Relaxed structures: Al3N2P

In Al3N2P, every P atom was replaced by As or Sb. Each began in the structure of Al3N2P, and the atoms and the lattice relaxed within its symmetry.

Al3N2As (P3m1), held on the lattice of Al3N2P, relaxed in LDA (SIESTA):
{"group": "P3m1", "cell": {"a": 3.266, "c": 8.391}, "sites": [["Al", "1a", 0, 0, 0.9506], ["Al", "1b", "1/3", "2/3", 0.3908], ["Al", "1c", "2/3", "1/3", 0.67], ["As", "1a", 0, 0, 0.2343], ["N", "1b", "1/3", "2/3", 0.6108], ["N", "1c", "2/3", "1/3", 0.8935]]}
